Relaxed structures: MoW2NbC4

In MoW2NbC4 at 5 GPa, every W atom was replaced by V or Ta. Each began in the structure of MoW2NbC4, and the atoms and the lattice relaxed at 5 GPa within its symmetry.

MoW2NbC4 (Pmm2), at 5 GPa, relaxed in LDA (VASP):
{"group": "Pmm2", "cell": {"a": 2.895, "b": 5.638, "c": 5.044}, "sites": [["C", "2g", 0, 0.2603, 0.672], ["C", "2h", 0.5, 0.2523, 0.1615], ["Mo", "1d", 0.5, 0.5, 0.5022], ["Nb", "1c", 0.5, 0, 0.4995], ["W", "1a", 0, 0, 0.9995], ["W", "1b", 0, 0.5, 0.9986]]}

MoV2NbC4 (Pmm2), at 5 GPa, relaxed in r2SCAN (VASP):
{"group": "Pmm2", "cell": {"a": 2.896, "b": 5.505, "c": 5.003}, "sites": [["C", "2g", 0, 0.2629, 0.6776], ["C", "2h", 0.5, 0.2473, 0.1548], ["Mo", "1d", 0.5, 0.5, 0.4947], ["Nb", "1c", 0.5, 0, 0.5028], ["V", "1a", 0, 0, 0.0024], ["V", "1b", 0, 0.5, 0.0019]]}

MoV2NbC4 (Pmm2), at 5 GPa, relaxed in PBEsol (GPAW):
{"group": "Pmm2", "cell": {"a": 2.869, "b": 5.498, "c": 4.948}, "sites": [["C", "2g", 0, 0.2615, 0.677], ["C", "2h", 0.5, 0.2486, 0.1555], ["Mo", "1d", 0.5, 0.5, 0.497], ["Nb", "1c", 0.5, 0, 0.5017], ["V", "1a", 0, 0, 0.0016], ["V", "1b", 0, 0.5, 0.0016]]}

MoTa2NbC4 (Pmm2), at 5 GPa, relaxed in r2SCAN (VASP):
{"group": "Pmm2", "cell": {"a": 2.996, "b": 5.695, "c": 5.193}, "sites": [["C", "2g", 0, 0.2615, 0.6644], ["C", "2h", 0.5, 0.2476, 0.1692], ["Mo", "1d", 0.5, 0.5, 0.5001], ["Nb", "1c", 0.5, 0, 0.4986], ["Ta", "1a", 0, 0, 0.9959], ["Ta", "1b", 0, 0.5, 0.0049]]}

MoTa2NbC4 (Pmm2), at 5 GPa, relaxed in PBEsol (GPAW):
{"group": "Pmm2", "cell": {"a": 2.97, "b": 5.678, "c": 5.143}, "sites": [["C", "2g", 0, 0.2607, 0.663], ["C", "2h", 0.5, 0.2487, 0.1704], ["Mo", "1d", 0.5, 0.5, 0.5003], ["Nb", "1c", 0.5, 0, 0.4987], ["Ta", "1a", 0, 0, 0.9975], ["Ta", "1b", 0, 0.5, 0.0033]]}

MoTa2NbC4 (Pmm2), at 5 GPa, relaxed in LDA (VASP):
{"group": "Pmm2", "cell": {"a": 2.962, "b": 5.666, "c": 5.13}, "sites": [["C", "2g", 0, 0.2624, 0.664], ["C", "2h", 0.5, 0.249, 0.1692], ["Mo", "1d", 0.5, 0.5, 0.4999], ["Nb", "1c", 0.5, 0, 0.4992], ["Ta", "1a", 0, 0, 0.9974], ["Ta", "1b", 0, 0.5, 0.0038]]}
